Relaxed structures from a DFT study of ZnO (P63mc) with S on 2.78% of the O sites (1.2×10²¹ cm⁻³); periodic array of neutral dopants, at the undoped r2SCAN lattice

They can include metastable forms, forms that only their symmetry keeps from distorting, and reference structures, such as a clean host or a free molecule. Many lattices were held, and may come from another functional.

A doped cell (35 O, 1 S and 36 Zn atoms), relaxed in r2SCAN on the undoped crystal's lattice:
72
Lattice="9.7064 0 0 4.8532 8.406 0 0 0 10.4233" pbc="T T T"
Zn 6.435 1.882 0.019
Zn 9.743 1.883 0.019
Zn 4.849 4.631 0.019
Zn 11.33 4.631 0.019
Zn 8.089 4.67 0.023
Zn 6.503 7.495 0.019
Zn 9.676 7.495 0.019
O 12.943 7.473 1.939
O 3.235 1.868 1.973
O 6.442 1.882 1.98
O 9.736 1.882 1.981
O 4.85 4.639 1.981
O 11.328 4.639 1.981
O 8.089 4.67 1.994
O 6.497 7.49 1.98
O 9.682 7.491 1.981
Zn 8.089 0.958 2.505
Zn 4.874 6.527 2.506
Zn 11.306 6.527 2.506
Zn 1.628 0.94 2.63
Zn 4.843 0.94 2.631
Zn 3.236 3.724 2.631
Zn 6.474 3.738 2.63
Zn 9.705 3.738 2.63
Zn 8.09 6.535 2.63
O 8.089 0.979 4.475
O 4.893 6.516 4.476
O 11.286 6.516 4.476
O 1.615 0.933 4.602
O 4.855 0.933 4.602
O 3.235 3.738 4.602
O 6.473 3.738 4.596
O 9.705 3.737 4.596
O 8.089 6.536 4.596
Zn 12.943 7.472 4.9
Zn 3.235 1.868 5.226
Zn 6.488 1.861 5.202
Zn 9.689 1.861 5.202
Zn 4.855 4.689 5.202
Zn 8.089 4.67 5.213
Zn 11.322 4.689 5.202
Zn 6.456 7.461 5.202
Zn 9.722 7.461 5.202
S 12.943 7.472 7.148
O 3.235 1.867 7.196
O 6.447 1.91 7.179
O 9.731 1.91 7.179
O 4.878 4.627 7.179
O 11.301 4.628 7.18
O 8.089 4.67 7.193
O 6.52 7.472 7.179
O 9.659 7.472 7.179
Zn 1.614 0.931 7.798
Zn 4.857 0.932 7.797
Zn 3.236 3.74 7.798
Zn 6.482 3.742 7.828
Zn 9.697 3.742 7.827
Zn 8.09 6.526 7.827
Zn 8.089 1.155 7.914
Zn 5.044 6.427 7.914
Zn 11.135 6.429 7.915
O 1.622 0.936 9.779
O 4.849 0.936 9.779
O 3.236 3.731 9.78
O 6.479 3.74 9.8
O 9.7 3.74 9.8
O 8.09 6.529 9.8
O 8.089 0.981 9.871
O 4.895 6.513 9.871
O 11.284 6.514 9.872
Zn 3.236 1.867 10.418
Zn 12.943 7.472 10.36
